Relaxed structures from a DFT study of Be on B's site in BP (F-43m)

They can include metastable forms, forms that only their symmetry keeps from distorting, and reference structures, such as a clean host or a free molecule. Many lattices were held, and may come from another functional.

A supercell with the defect (31 B, 1 Be and 32 P atoms, charge -1), relaxed in r2SCAN:
64
Lattice="0 9.0641 0 -9.0641 0 0 0 0 9.0641" pbc="T T T"
B -6.782 2.282 0.011
B -2.279 6.785 0.011
P -3.396 1.13 1.133
P -5.658 3.406 1.129
P -1.133 3.394 1.133
P -7.934 5.668 1.133
P -3.408 5.656 1.129
P -5.67 7.931 1.133
P -7.892 1.172 1.175
P -1.175 7.89 1.175
B -6.782 0.013 2.279
B -9.051 2.282 2.279
B -4.53 2.266 2.263
B -6.798 4.534 2.263
B -2.263 4.533 2.263
B -4.532 6.801 2.263
B -0.011 6.785 2.279
B -2.279 9.053 2.279
P -5.658 1.127 3.408
P -1.133 1.13 3.396
P -7.937 3.406 3.408
P -3.399 3.396 3.399
P -5.668 5.665 3.399
P -1.129 5.656 3.408
P -7.934 7.931 3.396
P -3.408 7.935 3.408
B -9.063 0.001 4.531
B -4.531 0.001 4.531
B -6.798 2.266 4.532
B -2.263 2.266 4.53
B -9.063 4.533 4.531
B -4.531 4.533 4.531
B -6.798 6.801 4.53
B -2.263 6.801 4.532
P -7.934 1.13 5.67
P -3.408 1.127 5.658
P -5.668 3.396 5.668
P -1.129 3.406 5.658
P -7.937 5.656 5.658
P -3.399 5.665 5.668
P -5.658 7.935 5.658
P -1.133 7.931 5.67
B -2.279 0.013 6.782
B -4.532 2.266 6.798
B -0.011 2.282 6.782
B -6.798 4.533 6.798
B -2.263 4.534 6.798
B -9.051 6.785 6.782
B -4.53 6.801 6.798
B -6.782 9.053 6.782
P -5.67 1.13 7.934
P -1.175 1.172 7.892
P -7.934 3.394 7.934
P -3.408 3.406 7.937
P -5.658 5.656 7.937
P -1.133 5.668 7.934
P -7.892 7.89 7.892
P -3.396 7.931 7.934
Be -9.063 0.001 9.063
B -4.531 0.001 9.063
B -2.279 2.282 9.051
B -9.063 4.533 9.063
B -4.531 4.533 9.063
B -6.782 6.785 9.051

A supercell with the defect (107 B, 1 Be and 108 P atoms, charge -1), relaxed in r2SCAN:
216
Lattice="0 13.5962 0 -13.5962 0 0 0 0 13.5962" pbc="T T T"
B -9.065 0 0
B -4.531 0 0
B -11.313 2.283 0.012
B -6.798 2.266 0
B -9.055 4.541 0.003
B 0 4.531 0
B -11.33 6.798 0
B -6.798 6.798 0
B -2.266 6.798 0
B -4.54 9.056 0.002
B 0 9.065 0
B -6.798 11.33 0
B -2.283 11.313 0.012
P -7.932 1.133 1.133
P -3.395 1.132 1.132
P -10.185 3.411 1.13
P -5.666 3.4 1.133
P -1.132 3.395 1.132
P -12.463 5.664 1.133
P -7.927 5.669 1.133
P -3.4 5.665 1.133
P -10.196 7.931 1.133
P -5.669 7.927 1.133
P -1.133 7.932 1.133
P -12.464 10.201 1.132
P -7.931 10.196 1.133
P -3.411 10.185 1.13
P -10.202 12.464 1.132
P -5.665 12.463 1.133
P -12.42 1.176 1.178
P -1.176 12.42 1.176
B -11.312 0.013 2.284
B -6.798 0 2.266
B -13.584 2.284 2.284
B -9.062 2.268 2.268
B -4.531 2.264 2.264
B -11.328 4.535 2.268
B -6.797 4.533 2.266
B -2.264 4.531 2.264
B -9.063 6.799 2.266
B -4.532 6.798 2.266
B 0 6.798 2.266
B -11.332 9.065 2.264
B -6.798 9.064 2.266
B -2.267 9.062 2.267
B -9.065 11.332 2.264
B -4.534 11.329 2.267
B -0.012 11.313 2.283
B -2.283 13.584 2.283
P -10.185 1.13 3.412
P -5.665 1.133 3.4
P -1.132 1.132 3.395
P -12.466 3.411 3.412
P -7.93 3.399 3.4
P -3.398 3.397 3.398
P -10.197 5.666 3.4
P -5.665 5.664 3.399
P -1.133 5.665 3.4
P -12.464 7.931 3.4
P -7.932 7.932 3.399
P -3.399 7.93 3.4
P -10.199 10.199 3.398
P -5.666 10.197 3.4
P -1.13 10.185 3.411
P -12.464 12.464 3.395
P -7.931 12.463 3.4
P -3.411 12.466 3.411
B -9.055 0.003 4.541
B 0 0 4.531
B -11.328 2.268 4.534
B -6.797 2.267 4.532
B -2.264 2.264 4.531
B -13.593 4.541 4.541
B -9.064 4.532 4.532
B -4.531 4.532 4.531
B -11.33 6.799 4.532
B -6.798 6.798 4.532
B -2.266 6.798 4.532
B -9.065 9.065 4.531
B -4.532 9.064 4.532
B -0.002 9.056 4.54
B -11.332 11.333 4.531
B -6.798 11.33 4.532
B -2.267 11.329 4.534
B -4.54 13.594 4.54
P -12.463 1.133 5.665
P -7.927 1.133 5.669
P -3.4 1.133 5.665
P -10.197 3.399 5.667
P -5.665 3.399 5.665
P -1.133 3.4 5.666
P -12.464 5.669 5.669
P -7.931 5.665 5.665
P -3.399 5.664 5.665
P -10.197 7.932 5.665
P -5.665 7.931 5.665
P -1.133 7.927 5.669
P -12.464 10.196 5.665
P -7.932 10.197 5.665
P -3.399 10.197 5.666
P -10.196 12.463 5.666
P -5.669 12.463 5.669
P -1.133 12.463 5.665
B -11.33 0 6.798
B -6.798 0 6.798
B -2.266 0 6.798
B -9.063 2.266 6.799
B -4.532 2.267 6.797
B 0 2.266 6.798
B -11.33 4.533 6.799
B -6.798 4.532 6.798
B -2.266 4.533 6.797
B -9.064 6.798 6.798
B -4.532 6.798 6.798
B 0 6.798 6.798
B -11.33 9.064 6.797
B -6.798 9.064 6.798
B -2.266 9.064 6.798
B -9.063 11.33 6.797
B -4.532 11.33 6.798
B 0 11.33 6.798
P -10.197 1.132 7.931
P -5.669 1.133 7.927
P -1.133 1.133 7.932
P -12.464 3.4 7.931
P -7.932 3.399 7.932
P -3.4 3.399 7.93
P -10.197 5.664 7.932
P -5.665 5.665 7.931
P -1.133 5.669 7.927
P -12.464 7.927 7.927
P -7.931 7.931 7.931
P -3.399 7.932 7.932
P -10.197 10.196 7.93
P -5.665 10.197 7.932
P -1.133 10.196 7.931
P -12.463 12.463 7.932
P -7.927 12.463 7.927
P -3.4 12.463 7.931
B -4.541 0.003 9.055
B 0 0 9.065
B -11.332 2.264 9.065
B -6.799 2.266 9.063
B -2.268 2.268 9.062
B -9.065 4.531 9.065
B -4.532 4.532 9.064
B -0.003 4.541 9.055
B -11.33 6.797 9.063
B -6.798 6.798 9.064
B -2.266 6.799 9.063
B -13.593 9.056 9.055
B -9.064 9.064 9.064
B -4.531 9.065 9.065
B -11.328 11.328 9.062
B -6.797 11.33 9.063
B -2.264 11.332 9.065
B -9.055 13.593 9.055
P -12.465 1.131 10.202
P -7.931 1.132 10.197
P -3.412 1.13 10.185
P -10.199 3.397 10.199
P -5.667 3.399 10.197
P -1.13 3.411 10.185
P -12.464 5.665 10.197
P -7.932 5.664 10.197
P -3.4 5.666 10.197
P -10.197 7.929 10.197
P -5.665 7.932 10.197
P -1.133 7.931 10.196
P -12.466 10.184 10.185
P -7.93 10.196 10.197
P -3.398 10.199 10.199
P -10.185 12.466 10.185
P -5.666 12.463 10.196
P -1.132 12.464 10.202
B -6.798 0 11.33
B -2.284 0.013 11.312
B -9.065 2.264 11.332
B -4.534 2.268 11.328
B -0.012 2.283 11.313
B -11.332 4.531 11.332
B -6.799 4.533 11.33
B -2.268 4.535 11.328
B -9.063 6.797 11.33
B -4.532 6.799 11.33
B 0 6.798 11.33
B -11.328 9.062 11.328
B -6.797 9.064 11.33
B -2.264 9.065 11.332
B -13.584 11.312 11.312
B -9.062 11.328 11.328
B -4.531 11.333 11.332
B -11.313 13.584 11.313
P -1.178 1.176 12.42
P -12.42 12.418 12.42
P -10.202 1.131 12.465
P -5.665 1.133 12.463
P -12.465 3.394 12.465
P -7.931 3.4 12.464
P -3.412 3.411 12.466
P -10.197 5.665 12.464
P -5.669 5.669 12.464
P -1.133 5.664 12.463
P -12.463 7.931 12.463
P -7.927 7.927 12.464
P -3.4 7.931 12.464
P -10.185 10.184 12.466
P -5.665 10.196 12.464
P -1.132 10.201 12.464
P -7.932 12.463 12.463
P -3.395 12.464 12.464
Be -13.595 0.002 13.595
B -2.284 2.284 13.584
B -4.541 4.541 13.593
B -9.055 9.056 13.593
B -11.312 11.312 13.584

A supercell with the defect (31 B, 1 Be and 32 P atoms, charge -1), relaxed in HSE06 with r2SCAN's correction to the forces for the k-mesh:
64
Lattice="0 9.0329 0 -9.0329 0 0 0 0 9.0329" pbc="T T T"
Be 0.001 0.001 -0.001
B -6.759 2.274 0.01
B -2.272 6.761 0.01
P -3.384 1.126 1.129
P -5.639 3.394 1.126
P -1.129 3.382 1.129
P -7.907 5.648 1.129
P -3.397 5.636 1.126
P -5.651 7.904 1.129
P -7.865 1.168 1.17
P -1.171 7.862 1.171
B -6.759 0.013 2.271
B -9.02 2.274 2.271
B -4.514 2.258 2.255
B -6.775 4.519 2.255
B -2.255 4.517 2.255
B -4.516 6.778 2.255
B -0.01 6.761 2.272
B -2.272 9.023 2.272
P -5.639 1.123 3.397
P -1.129 1.126 3.384
P -7.91 3.394 3.397
P -3.387 3.384 3.387
P -5.649 5.646 3.387
P -1.126 5.636 3.397
P -7.907 7.904 3.384
P -3.397 7.907 3.397
B -9.032 0.001 4.515
B -4.515 0.002 4.515
B -6.775 2.258 4.516
B -2.255 2.258 4.514
B -9.031 4.518 4.515
B -4.515 4.518 4.515
B -6.775 6.778 4.514
B -2.255 6.778 4.516
P -3.397 1.123 5.639
P -5.649 3.384 5.649
P -1.126 3.394 5.639
P -7.91 5.636 5.639
P -3.387 5.646 5.649
P -5.639 7.907 5.639
P -7.906 1.127 5.651
P -1.129 7.904 5.651
B -2.271 0.013 6.759
B -4.516 2.258 6.775
B -0.01 2.274 6.759
B -6.775 4.517 6.775
B -2.255 4.519 6.775
B -9.02 6.762 6.759
B -4.514 6.778 6.775
B -6.759 9.023 6.759
P -5.651 1.127 7.906
P -1.17 1.168 7.865
P -7.906 3.382 7.906
P -3.397 3.394 7.91
P -5.639 5.636 7.91
P -1.129 5.648 7.907
P -7.865 7.863 7.865
P -3.384 7.904 7.907
B -4.515 0.001 9.032
B -2.271 2.274 9.02
B -9.032 4.518 9.032
B -4.515 4.518 9.031
B -6.759 6.762 9.02

A supercell with the defect (31 B, 1 Be and 32 P atoms, charge -1), relaxed in PBEsol with r2SCAN's correction to the forces for the k-mesh:
64
Lattice="0 9.0421 0 -9.0421 0 0 0 0 9.0421" pbc="T T T"
B -6.766 2.276 0.009
B -2.274 6.768 0.01
P -3.388 1.128 1.13
P -5.645 3.397 1.127
P -1.13 3.385 1.131
P -3.4 5.642 1.127
P -7.914 5.654 1.13
P -5.657 7.912 1.13
P -7.873 1.169 1.171
P -1.172 7.87 1.172
B -6.766 0.012 2.274
B -9.03 2.276 2.274
B -4.519 2.26 2.258
B -6.782 4.523 2.258
B -2.258 4.522 2.258
B -4.52 6.785 2.258
B -0.01 6.768 2.274
B -2.274 9.032 2.274
P -5.645 1.124 3.4
P -1.13 1.128 3.388
P -7.918 3.397 3.4
P -3.391 3.388 3.391
P -1.127 5.642 3.4
P -5.654 5.652 3.391
P -7.914 7.912 3.388
P -3.4 7.915 3.4
B -9.041 0.001 4.52
B -4.52 0.001 4.52
B -6.782 2.26 4.52
B -2.258 2.26 4.519
B -9.041 4.522 4.52
B -4.52 4.522 4.52
B -6.782 6.785 4.519
B -2.258 6.785 4.52
P -3.4 1.124 5.645
P -1.127 3.397 5.645
P -7.918 5.642 5.645
P -5.645 7.915 5.645
P -7.914 1.128 5.657
P -5.654 3.388 5.654
P -3.391 5.652 5.654
P -1.13 7.912 5.657
B -2.274 0.012 6.766
B -4.52 2.26 6.782
B -0.009 2.276 6.766
B -6.782 4.522 6.782
B -2.258 4.523 6.782
B -9.03 6.768 6.766
B -4.519 6.785 6.782
B -6.766 9.033 6.766
P -5.657 1.128 7.914
P -1.171 1.169 7.873
P -7.914 3.385 7.914
P -3.4 3.397 7.918
P -5.645 5.642 7.918
P -1.13 5.654 7.914
P -7.873 7.871 7.873
P -3.388 7.912 7.914
Be -9.041 0.001 9.041
B -4.52 0.001 9.041
B -2.274 2.276 9.03
B -9.041 4.522 9.041
B -4.52 4.522 9.041
B -6.766 6.768 9.03
